Magnetic moments of Cs3NiF5 (P4/mbm)

The starting structure is that of RbK2PdF5 (P4/mbm), with Pd replaced by Ni, Rb replaced by Cs, and K replaced by Cs.

Method
VASP relaxed the atoms and the lattice in PBE+U, with PBE PAW potentials (F, Ni_pv, Cs_sv), a 520 eV cutoff, Gaussian smearing of 0.05 eV, U = 6.2 eV on Ni d and 3×3×4 k-points along the computed cell's own vectors. r2SCAN was run once at that geometry, with no U, from the same starting spins. The spins are collinear and spin–orbit coupling is left out, so no moment has an orbital part. An atom's moment is the part within a sphere round it, so the atoms' moments needn't add up to the cell's. In a test, such moments on V to Ni lay typically 0.2 to 0.4 μB from measured ordered moments. In a test, a search of spin orders like the one below ended with antiparallel spins for three in four known antiferromagnets, and with parallel ones for seven in eight ferromagnets.

Computing times, on virtual CPUs of a shared Intel Xeon server
Method | k-points | Work | Runs | Total CPU time
PBE+U (VASP) | 3×3×4 | 1 cell of 18 atoms, relaxed | 3 | 73 min
r2SCAN (VASP) | 3×3×4 | 1 cell of 18 atoms, fixed geometry | 1 | 7.5 h
A total includes any relaxation, mostly from another method's geometry, and further runs for band edges, spin states, other properties or references, whose cells and meshes can differ.

A machine-learned potential finds that the relaxed structure, once disturbed, distorts and gains about 16 meV per atom or more. The PBE+U formation energy is against the pure elements, each relaxed by the same method but with no U on Ni. It includes the fitted corrections of Wang et al. (2021) that the Materials Project uses: −0.462 eV for each F and −2.541 eV for each Ni. In a test on known compounds, such values lay typically 0.05 eV per atom from measured enthalpies, and over 0.18 in one case of ten. It doesn't show whether the crystal is stable against other compounds.

Structure
The crystal is tetragonal, P4/mbm (No. 127), with a = 7.960 Å, c = 6.737 Å. These and the sites are of the conventional cell, and the computed one has 18 atoms.

Element | Site | Position | Spin moment in PBE+U (μB) | Spin moment in r2SCAN (μB)
F | 8k | 0.3792, 0.1208, 0.1977 | 0.06 | 0.04
F | 2b | 0, 0, 1/2 | 0.00 | 0.00
Ni | 2d | 0, 1/2, 0 | 1.78 | 1.72
Cs | 4h | 0.1795, 0.3205, 1/2 | 0.00 | 0.00
Cs | 2a | 0, 0, 0 | 0.00 | 0.00

Results
Net spin moment of the 18-atom cell: PBE+U gives 4.00 μB, r2SCAN gives 4.00 μB
Formation energy: PBE+U gives −2.602 eV/atom
Volume: PBE+U gives 23.72 Å³ per atom

In PBE+U the state given has parallel spins, and a gap at the computed k-points. Its spins started with sizes of 3 μB on Ni. The crystal was first relaxed from a start with parallel spins, and one other pattern of signs was then tried at that geometry. The first state is the one given. The other had antiparallel spins that cancel, and lay within 1 meV per atom of Ni of it, above or below. So small a difference leaves the true order open. The relaxation kept the symmetry of the atoms and their starting spins. Any distortions of under 0.02 Å were then averaged out.